Crystal record: Hf2ZrTaSi2 (Fmm2)

The starting structure is that of Ta2Si (I4/mcm), with 1/2 of the Ta replaced by Hf and 1/4 of the Ta replaced by Zr in one ordered arrangement.

How was it computed?
r2SCAN: meta-GGA DFT (our DFT code), gave the structure
PBEsol: plane-wave DFT (our DFT code), relaxed for itself

Computing times, on virtual CPUs of a shared AMD EPYC server
Method | k-points | One run
r2SCAN (our DFT code) | 10×10×10 | 2.4 min on 1 CPU
PBEsol (our DFT code) | 10×10×10 | 1.8 min on 1 CPU
TM (VASP) | 10×10×10 | not given
r2SCAN+SOC (our DFT code) | 10×10×10 | 2.8 min on 2 CPUs
HSE06 (our DFT code) | 8×8×8 | 67 s on 8 CPUs
One run is the wall time to compute the 6-atom cell from scratch, at fixed geometry with those k-points, plus any analysis of its bands, orbitals and charges, which differs between methods.

The plasma energy is the unscreened one, from the bands' slopes on the Fermi surface, which was sampled on a fine grid of its own, and not on the k-mesh. It is not the plasmon's energy, which is shifted by transitions between bands. Among metals that have been measured, Drude fits to optical data mostly come within 10% of such values for simple and noble metals. They are up to about 40% lower for transition metals and their compounds, and lower still for strongly correlated ones. The mean over directions is a root mean square. Spin-orbit coupling can matter with Hf and Ta: in tests on metals with 5d elements, it lowered the plasma energy by 5% typically and 17% at most. The resistivity is only the part that phonons cause in a perfect, ordered crystal, by the Boltzmann equation with harmonic phonons and no thermal expansion. In tests, half of 74 compounds measured 1.1 to 2 times r2SCAN's value, or 1.2 to 2.1 times PBEsol's, in part from their defects. A quarter measured more, carbides often several times as much, and a few about a third less than was computed. Spin-orbit coupling is left out, and can matter with Hf or Ta: in tests with Ta, W, Re, Ir and Pt, leaving it out put the resistivity 4 to 36% low. The mean over directions is the inverse of the mean conductivity, and is near a polycrystal's value.

Where are the atoms?
The crystal is orthorhombic (Fmm2). Its primitive cell in fractional coordinates:
a, b, c = 6.453, 5.282, 5.212 Å; α, β, γ = 75.89°, 52.55°, 51.56°
Si 0.2484 0.2484 0.2516
Si 0.7484 0.7484 0.7516
Zr 0.8441 0.8441 0.1559
Hf 0.3409 0.6605 0.3395
Hf 0.6605 0.3409 0.6591
Ta 0.1577 0.1577 0.8423

What does the calculation predict?
Property | Method and value
Formation energy (eV/atom) | r2SCAN gives −0.745, PBEsol gives −0.757
Volume per atom (Å³) | r2SCAN gives 17.98, PBEsol gives 17.63
Resistivity from phonons at 300 K (mean over directions), in μΩ cm | r2SCAN gives 26.5, PBEsol gives 27.0
Drude plasma energy (mean over directions), in eV | r2SCAN gives 3.45, PBEsol gives 3.36

It has no band gap in r2SCAN, and the states at the Fermi level are mainly Hf d, Ta d and Zr d. It has none in HSE06 either.

What is known of its stability?
At 0 K, r2SCAN finds no imaginary vibration in a supercell of 48 atoms.